Relaxed structures: InGa3PAs3

In InGa3PAs3, one In atom in 4 was replaced by Cd or Pb. All runs used one cell of 32 atoms, in which the atoms and the lattice relaxed.

Cd substituting for In in InGa3PAs3 (R3m), 1 in 4, spin-polarized, relaxed in r2SCAN:
{"group": "R3m", "cell": {"a": 8.04, "c": 40.091}, "sites": [["As", "3a", 0, 0, 0.1891], ["As", "3a", 0, 0, 0.4412], ["As", "3a", 0, 0, 0.9377], ["As", "9b", 0.0016, 0.5008, 0.9373], ["As", "9b", 0.0071, 0.5036, 0.4416], ["As", "9b", 0.1668, 0.3336, 0.5226], ["Cd", "3a", 0, 0, 0.744], ["Ga", "3a", 0, 0, 0.2501], ["Ga", "3a", 0, 0, 0.5023], ["Ga", "3a", 0, 0, 0.9992], ["Ga", "9b", 0.0003, 0.5001, 0.2506], ["Ga", "9b", 0.167, 0.3339, 0.8354], ["Ga", "9b", 0.1672, 0.3344, 0.332], ["In", "9b", 0.0033, 0.5017, 0.7479], ["P", "3a", 0, 0, 0.682], ["P", "9b", 0.1668, 0.3335, 0.0174]]}

Cd substituting for In in InGa3PAs3 (R3m), 1 in 4, spin-polarized, relaxed in PBEsol:
{"group": "R3m", "cell": {"a": 8.019, "c": 39.98}, "sites": [["As", "3a", 0, 0, 0.4378], ["As", "3a", 0, 0, 0.689], ["As", "3a", 0, 0, 0.941], ["As", "9b", 0.0017, 0.5009, 0.4375], ["As", "9b", 0.0095, 0.5048, 0.9414], ["As", "9b", 0.1668, 0.3335, 0.0227], ["Cd", "3a", 0, 0, 0.2436], ["Ga", "3a", 0, 0, 0.0022], ["Ga", "3a", 0, 0, 0.4993], ["Ga", "3a", 0, 0, 0.75], ["Ga", "9b", 0.0003, 0.5001, 0.7507], ["Ga", "9b", 0.1669, 0.3337, 0.3353], ["Ga", "9b", 0.167, 0.334, 0.8322], ["In", "9b", 0.0043, 0.5021, 0.2479], ["P", "3a", 0, 0, 0.182], ["P", "9b", 0.1668, 0.3335, 0.5174]]}

Cd substituting for In in InGa3PAs3 (R3m), 1 in 4, spin-polarized, relaxed in r2SCAN+rVV10:
{"group": "R3m", "cell": {"a": 8.008, "c": 39.962}, "sites": [["As", "3a", 0, 0, 0.4377], ["As", "3a", 0, 0, 0.6891], ["As", "3a", 0, 0, 0.9413], ["As", "9b", 0.0017, 0.5008, 0.4373], ["As", "9b", 0.0078, 0.5039, 0.9416], ["As", "9b", 0.1668, 0.3335, 0.0227], ["Cd", "3a", 0, 0, 0.2438], ["Ga", "3a", 0, 0, 0.0023], ["Ga", "3a", 0, 0, 0.4992], ["Ga", "3a", 0, 0, 0.75], ["Ga", "9b", 0.0003, 0.5001, 0.7507], ["Ga", "9b", 0.1669, 0.3338, 0.3354], ["Ga", "9b", 0.1671, 0.3342, 0.832], ["In", "9b", 0.0035, 0.5018, 0.2479], ["P", "3a", 0, 0, 0.1819], ["P", "9b", 0.1668, 0.3336, 0.5173]]}

Pb substituting for In in InGa3PAs3 (R3m), 1 in 4, relaxed in r2SCAN:
{"group": "R3m", "cell": {"a": 8.126, "c": 40.075}, "sites": [["As", "3a", 0, 0, 0.059], ["As", "3a", 0, 0, 0.3102], ["As", "3a", 0, 0, 0.5628], ["As", "9b", 0.0133, 0.5067, 0.058], ["As", "9b", 0.1668, 0.3337, 0.6442], ["As", "9b", 0.1669, 0.3338, 0.8964], ["Ga", "3a", 0, 0, 0.2492], ["Ga", "3a", 0, 0, 0.5012], ["Ga", "3a", 0, 0, 0.9976], ["Ga", "9b", 0.0011, 0.5005, 0.9968], ["Ga", "9b", 0.1667, 0.3335, 0.5826], ["Ga", "9b", 0.1674, 0.3348, 0.835], ["In", "9b", 0.0035, 0.5018, 0.7531], ["P", "3a", 0, 0, 0.8193], ["P", "9b", 0, 0.5, 0.8169], ["Pb", "3a", 0, 0, 0.7519]]}

Pb substituting for In in InGa3PAs3 (R3m), 1 in 4, relaxed in PBEsol:
{"group": "R3m", "cell": {"a": 8.109, "c": 39.947}, "sites": [["As", "3a", 0, 0, 0.0591], ["As", "3a", 0, 0, 0.3102], ["As", "3a", 0, 0, 0.5628], ["As", "9b", 0.0001, 0.5, 0.5629], ["As", "9b", 0.015, 0.5075, 0.0582], ["As", "9b", 0.1668, 0.3336, 0.6443], ["Ga", "3a", 0, 0, 0.249], ["Ga", "3a", 0, 0, 0.5011], ["Ga", "3a", 0, 0, 0.9975], ["Ga", "9b", 0.001, 0.5005, 0.9968], ["Ga", "9b", 0.1667, 0.3334, 0.5825], ["Ga", "9b", 0.1672, 0.3344, 0.8348], ["In", "9b", 0.0045, 0.5022, 0.7535], ["P", "3a", 0, 0, 0.8186], ["P", "9b", 0.0001, 0.5, 0.8171], ["Pb", "3a", 0, 0, 0.7515]]}

Pb substituting for In in InGa3PAs3 (R3m), 1 in 4, relaxed in r2SCAN+rVV10:
{"group": "R3m", "cell": {"a": 8.091, "c": 39.944}, "sites": [["As", "3a", 0, 0, 0.0589], ["As", "3a", 0, 0, 0.3102], ["As", "3a", 0, 0, 0.5628], ["As", "9b", 0.0133, 0.5067, 0.0579], ["As", "9b", 0.1668, 0.3337, 0.6442], ["As", "9b", 0.1669, 0.3338, 0.8963], ["Ga", "3a", 0, 0, 0.2492], ["Ga", "3a", 0, 0, 0.5012], ["Ga", "3a", 0, 0, 0.9976], ["Ga", "9b", 0.0011, 0.5005, 0.9967], ["Ga", "9b", 0.1667, 0.3335, 0.5826], ["Ga", "9b", 0.1674, 0.3348, 0.835], ["In", "9b", 0.0035, 0.5017, 0.7531], ["P", "3a", 0, 0, 0.8195], ["P", "9b", 0.0001, 0.5, 0.8169], ["Pb", "3a", 0, 0, 0.752]]}
